Relaxed structures: NbWV2S8

One point defect at a time was put into NbWV2S8: S vacancy (site 6 of 8); Li interstitial; O interstitial. The perfect cell has 36 atoms. Its lattice was held, and the atoms relaxed.

NbWV2S8 (P3m1), spin-polarized, relaxed in r2SCAN+D3(BJ):
{"group": "P3m1", "cell": {"a": 3.214, "c": 24.327}, "sites": [["Nb", "1b", "1/3", "2/3", 0.123], ["S", "1b", "1/3", "2/3", 0.3136], ["S", "1b", "1/3", "2/3", 0.4404], ["S", "1b", "1/3", "2/3", 0.8128], ["S", "1b", "1/3", "2/3", 0.9334], ["S", "1c", "2/3", "1/3", 0.0575], ["S", "1c", "2/3", "1/3", 0.1888], ["S", "1c", "2/3", "1/3", 0.5664], ["S", "1c", "2/3", "1/3", 0.687], ["V", "1b", "1/3", "2/3", 0.6268], ["V", "1c", "2/3", "1/3", 0.8732], ["W", "1c", "2/3", "1/3", 0.377]]}

NbWV2S8 (P3m1), spin-polarized, relaxed in rVV10:
{"group": "P3m1", "cell": {"a": 3.255, "c": 24.42}, "sites": [["Nb", "1b", "1/3", "2/3", 0.1229], ["S", "1b", "1/3", "2/3", 0.3131], ["S", "1b", "1/3", "2/3", 0.4415], ["S", "1b", "1/3", "2/3", 0.8119], ["S", "1b", "1/3", "2/3", 0.9334], ["S", "1c", "2/3", "1/3", 0.0569], ["S", "1c", "2/3", "1/3", 0.1892], ["S", "1c", "2/3", "1/3", 0.5663], ["S", "1c", "2/3", "1/3", 0.6878], ["V", "1b", "1/3", "2/3", 0.6271], ["V", "1c", "2/3", "1/3", 0.8726], ["W", "1c", "2/3", "1/3", 0.3773]]}

A neutral S vacancy (site 6 of 8) in NbWV2S8 (P3m1), 36-atom cell, spin-polarized, relaxed in r2SCAN+D3(BJ):
{"group": "P31m", "cell": {"a": 5.567, "c": 24.327}, "sites": [["Nb", "3c", 0, 0.3333, 0.1247], ["S", "1a", 0, 0, 0.0591], ["S", "1a", 0, 0, 0.1904], ["S", "1a", 0, 0, 0.6267], ["S", "2b", "1/3", "2/3", 0.0591], ["S", "2b", "1/3", "2/3", 0.1904], ["S", "2b", "1/3", "2/3", 0.5643], ["S", "2b", "1/3", "2/3", 0.6932], ["S", "3c", 0, 0.3322, 0.8154], ["S", "3c", 0, 0.3326, 0.4414], ["S", "3c", 0, 0.3336, 0.3145], ["S", "3c", 0, 0.3338, 0.9359], ["V", "1a", 0, 0, 0.8761], ["V", "2b", "1/3", "2/3", 0.8756], ["V", "3c", 0, 0.4053, 0.6289], ["W", "1a", 0, 0, 0.3778], ["W", "2b", "1/3", "2/3", 0.378]]}

A neutral S vacancy (site 6 of 8) in NbWV2S8 (P3m1), 36-atom cell, spin-polarized, relaxed in rVV10:
{"group": "P31m", "cell": {"a": 5.638, "c": 24.42}, "sites": [["Nb", "3c", 0, 0.3333, 0.8755], ["S", "1a", 0, 0, 0.3724], ["S", "1a", 0, 0, 0.8093], ["S", "1a", 0, 0, 0.9415], ["S", "2b", "1/3", "2/3", 0.306], ["S", "2b", "1/3", "2/3", 0.436], ["S", "2b", "1/3", "2/3", 0.8093], ["S", "2b", "1/3", "2/3", 0.9415], ["S", "3c", 0, 0.3323, 0.1855], ["S", "3c", 0, 0.3326, 0.5575], ["S", "3c", 0, 0.3336, 0.686], ["S", "3c", 0, 0.3337, 0.0641], ["V", "1a", 0, 0, 0.1244], ["V", "2b", "1/3", "2/3", 0.1247], ["V", "3c", 0, 0.405, 0.3709], ["W", "1a", 0, 0, 0.6219], ["W", "2b", "1/3", "2/3", 0.6217]]}

A neutral Li interstitial in NbWV2S8 (P3m1), 36-atom cell, spin-polarized, relaxed in r2SCAN+D3(BJ):
{"group": "P31m", "cell": {"a": 5.567, "c": 24.327}, "sites": [["Li", "1a", 0, 0, 0.7467], ["Nb", "3c", 0, 0.6667, 0.1211], ["S", "3c", 0, 0.3333, 0.0557], ["S", "3c", 0, 0.3333, 0.1867], ["S", "3c", 0, 0.3337, 0.5582], ["S", "3c", 0, 0.3348, 0.6783], ["S", "3c", 0, 0.6655, 0.8151], ["S", "3c", 0, 0.6666, 0.9353], ["S", "3c", 0, 0.6667, 0.3087], ["S", "3c", 0, 0.6667, 0.4354], ["V", "3c", 0, 0.333, 0.8757], ["V", "3c", 0, 0.6672, 0.6179], ["W", "3c", 0, 0.3333, 0.3721]]}

A neutral Li interstitial in NbWV2S8 (P3m1), 36-atom cell, spin-polarized, relaxed in rVV10:
{"group": "P31m", "cell": {"a": 5.638, "c": 24.42}, "sites": [["Li", "1a", 0, 0, 0.2535], ["Nb", "3c", 0, 0.6667, 0.8787], ["S", "3c", 0, 0.3333, 0.9446], ["S", "3c", 0, 0.3333, 0.8125], ["S", "3c", 0, 0.3335, 0.4425], ["S", "3c", 0, 0.335, 0.3214], ["S", "3c", 0, 0.6652, 0.1854], ["S", "3c", 0, 0.6666, 0.0643], ["S", "3c", 0, "2/3", 0.692], ["S", "3c", 0, 0.6667, 0.5638], ["V", "3c", 0, 0.3331, 0.1243], ["V", "3c", 0, 0.667, 0.3824], ["W", "3c", 0, 0.3333, 0.6279]]}

A neutral O interstitial in NbWV2S8 (P3m1), 36-atom cell, spin-polarized, relaxed in r2SCAN+D3(BJ):
37
Lattice="0 5.5666 0 -4.8208 2.7833 0 0 0 24.327" pbc="T T T"
S -1.523 0.976 1.367
S -3.13 3.759 1.367
S -4.737 6.543 1.367
Nb -3.131 1.903 2.961
Nb -4.738 4.686 2.961
Nb -1.525 4.686 2.961
S -1.526 0.974 4.56
S -3.133 3.758 4.559
S -4.74 6.541 4.559
S -3.201 1.864 7.576
S -4.807 4.647 7.575
S -1.593 4.646 7.576
W -1.594 0.935 9.118
W -3.201 3.718 9.12
W -4.808 6.502 9.12
S -3.2 1.861 10.664
S -4.81 4.645 10.66
S -1.595 4.648 10.664
S -3.357 3.649 13.63
S -0.125 3.618 13.63
S -1.67 6.458 13.871
V -1.766 4.465 15.09
V -3.444 7.371 15.09
V -4.802 4.65 15.23
S -3.23 3.513 16.606
S -0.18 3.796 16.606
O -0.947 1.309 16.844
S -2.297 6.096 16.774
S -3.027 1.967 19.76
S -1.418 4.745 19.76
S -4.628 4.75 19.759
V -1.419 1.036 21.224
V -3.029 3.821 21.228
V -4.634 6.6 21.228
S -3.029 1.962 22.692
S -4.637 4.745 22.695
S -1.423 4.746 22.692

A neutral O interstitial in NbWV2S8 (P3m1), 36-atom cell, spin-polarized, relaxed in rVV10:
37
Lattice="0 5.6383 0 -4.8829 2.8192 0 0 0 24.4195" pbc="T T T"
S -1.546 0.987 1.359
S -3.174 3.806 1.359
S -4.801 6.625 1.359
Nb -3.176 1.925 2.97
Nb -4.803 4.745 2.97
Nb -1.548 4.745 2.97
S -1.549 0.985 4.587
S -3.177 3.804 4.587
S -4.804 6.623 4.587
S -3.238 1.89 7.589
S -4.864 4.71 7.589
S -1.609 4.708 7.589
W -1.61 0.95 9.156
W -3.237 3.769 9.159
W -4.865 6.589 9.159
S -3.236 1.887 10.727
S -4.867 4.708 10.723
S -1.611 4.711 10.727
S -3.394 3.691 13.688
S -0.128 3.672 13.688
S -1.668 6.555 13.922
V -1.815 4.545 15.136
V -3.482 7.433 15.136
V -4.847 4.719 15.301
S -3.272 3.538 16.676
S -0.199 3.855 16.676
O -0.965 1.322 16.882
S -2.349 6.162 16.857
S -3.066 1.993 19.822
S -4.688 4.811 19.818
S -1.434 4.806 19.822
V -1.437 1.05 21.301
V -3.068 3.871 21.306
V -4.692 6.684 21.306
S -3.068 1.987 22.786
S -4.697 4.806 22.79
S -1.441 4.807 22.786
